Relaxed structures: Ge3Sn

Biaxial strain was applied to Ge3Sn in the (001) plane. Positive strain is tensile. Indices refer to the conventional cell of the ordered crystal (P21/m). The atoms and the rest of the lattice relaxed, so that the only stress is the imposed one.

Ge3Sn (P21/m), relaxed in LDA (CP2K):
{"group": "P2_1/m", "cell": {"a": 6.761, "b": 4.066, "c": 7.125, "beta": 90.11}, "sites": [["Ge", "2e", 0.068, 0.25, 0.5701], ["Ge", "2e", 0.4335, 0.25, 0.5789], ["Ge", "2e", 0.454, 0.75, 0.0885], ["Sn", "2e", 0.0729, 0.75, 0.0993]]}

Ge3Sn (P21/m), -0.8% biaxial strain in the (001) plane, relaxed in r2SCAN (VASP):
{"group": "P2_1/m", "cell": {"a": 6.823, "b": 4.101, "c": 7.286, "beta": 90.1}, "sites": [["Ge", "2e", 0.068, 0.25, 0.57], ["Ge", "2e", 0.4338, 0.25, 0.5795], ["Ge", "2e", 0.4552, 0.75, 0.0891], ["Sn", "2e", 0.0731, 0.75, 0.1016]]}

Ge3Sn (P21/m), -0.8% biaxial strain in the (001) plane, relaxed in PBEsol (GPAW):
{"group": "P2_1/m", "cell": {"a": 6.819, "b": 4.083, "c": 7.293, "beta": 90.05}, "sites": [["Ge", "2e", 0.0689, 0.25, 0.5697], ["Ge", "2e", 0.4341, 0.25, 0.5795], ["Ge", "2e", 0.4559, 0.75, 0.09], ["Sn", "2e", 0.0738, 0.75, 0.1026]]}

Ge3Sn (P21/m), -0.8% biaxial strain in the (001) plane, relaxed in LDA (CP2K):
{"group": "P2_1/m", "cell": {"a": 6.708, "b": 4.033, "c": 7.158, "beta": 90.09}, "sites": [["Ge", "2e", 0.068, 0.25, 0.5703], ["Ge", "2e", 0.4339, 0.25, 0.5795], ["Ge", "2e", 0.4546, 0.75, 0.0891], ["Sn", "2e", 0.0724, 0.75, 0.1006]]}

Ge3Sn (P21/m), +0.8% biaxial strain in the (001) plane, relaxed in r2SCAN (VASP):
{"group": "P2_1/m", "cell": {"a": 6.933, "b": 4.167, "c": 7.225, "beta": 90.14}, "sites": [["Ge", "2e", 0.0679, 0.25, 0.5695], ["Ge", "2e", 0.4331, 0.25, 0.5784], ["Ge", "2e", 0.4541, 0.75, 0.088], ["Sn", "2e", 0.0742, 0.75, 0.0992]]}

Ge3Sn (P21/m), +0.8% biaxial strain in the (001) plane, relaxed in PBEsol (GPAW):
{"group": "P2_1/m", "cell": {"a": 6.929, "b": 4.149, "c": 7.214, "beta": 90.11}, "sites": [["Ge", "2e", 0.0688, 0.25, 0.5691], ["Ge", "2e", 0.433, 0.25, 0.5781], ["Ge", "2e", 0.4545, 0.75, 0.0886], ["Sn", "2e", 0.0751, 0.75, 0.0998]]}

Ge3Sn (P21/m), +0.8% biaxial strain in the (001) plane, relaxed in LDA (CP2K):
{"group": "P2_1/m", "cell": {"a": 6.816, "b": 4.098, "c": 7.094, "beta": 90.14}, "sites": [["Ge", "2e", 0.0679, 0.25, 0.5698], ["Ge", "2e", 0.4331, 0.25, 0.5784], ["Ge", "2e", 0.4534, 0.75, 0.0879], ["Sn", "2e", 0.0734, 0.75, 0.0981]]}

Ge3Sn (P21/m), +1.6% biaxial strain in the (001) plane, relaxed in r2SCAN (VASP):
{"group": "P2_1/m", "cell": {"a": 6.988, "b": 4.2, "c": 7.197, "beta": 90.16}, "sites": [["Ge", "2e", 0.0678, 0.25, 0.5693], ["Ge", "2e", 0.4327, 0.25, 0.5779], ["Ge", "2e", 0.4537, 0.75, 0.0875], ["Sn", "2e", 0.0749, 0.75, 0.0979]]}

Ge3Sn (P21/m), +1.6% biaxial strain in the (001) plane, relaxed in PBEsol (GPAW):
{"group": "P2_1/m", "cell": {"a": 6.984, "b": 4.182, "c": 7.179, "beta": 90.14}, "sites": [["Ge", "2e", 0.0688, 0.25, 0.5687], ["Ge", "2e", 0.4326, 0.25, 0.5775], ["Ge", "2e", 0.4539, 0.75, 0.0879], ["Sn", "2e", 0.0757, 0.75, 0.0985]]}

Ge3Sn (P21/m), +1.6% biaxial strain in the (001) plane, relaxed in LDA (CP2K):
{"group": "P2_1/m", "cell": {"a": 6.87, "b": 4.13, "c": 7.064, "beta": 90.17}, "sites": [["Ge", "2e", 0.0679, 0.25, 0.5695], ["Ge", "2e", 0.4328, 0.25, 0.5778], ["Ge", "2e", 0.4529, 0.75, 0.0873], ["Sn", "2e", 0.0739, 0.75, 0.0969]]}

Ge3Sn (P21/m), +1.6% biaxial strain in the (001) plane, other dimensions held, relaxed in r2SCAN (VASP):
{"group": "P2_1/m", "cell": {"a": 6.988, "b": 4.2, "c": 7.255, "beta": 90.12}, "sites": [["Ge", "2e", 0.0676, 0.25, 0.5697], ["Ge", "2e", 0.433, 0.25, 0.5784], ["Ge", "2e", 0.4536, 0.75, 0.0877], ["Sn", "2e", 0.0741, 0.75, 0.0985]]}

Ge3Sn (P21/m), +1.6% biaxial strain in the (001) plane, other dimensions held, relaxed in PBEsol (GPAW):
{"group": "P2_1/m", "cell": {"a": 6.984, "b": 4.182, "c": 7.253, "beta": 90.08}, "sites": [["Ge", "2e", 0.0685, 0.25, 0.5693], ["Ge", "2e", 0.433, 0.25, 0.5782], ["Ge", "2e", 0.4539, 0.75, 0.0883], ["Sn", "2e", 0.0748, 0.75, 0.0993]]}

Ge3Sn (P21/m), +1.6% biaxial strain in the (001) plane, other dimensions held, relaxed in LDA (CP2K):
{"group": "P2_1/m", "cell": {"a": 6.87, "b": 4.13, "c": 7.125, "beta": 90.11}, "sites": [["Ge", "2e", 0.0677, 0.25, 0.5699], ["Ge", "2e", 0.4331, 0.25, 0.5784], ["Ge", "2e", 0.4529, 0.75, 0.0876], ["Sn", "2e", 0.0733, 0.75, 0.0975]]}
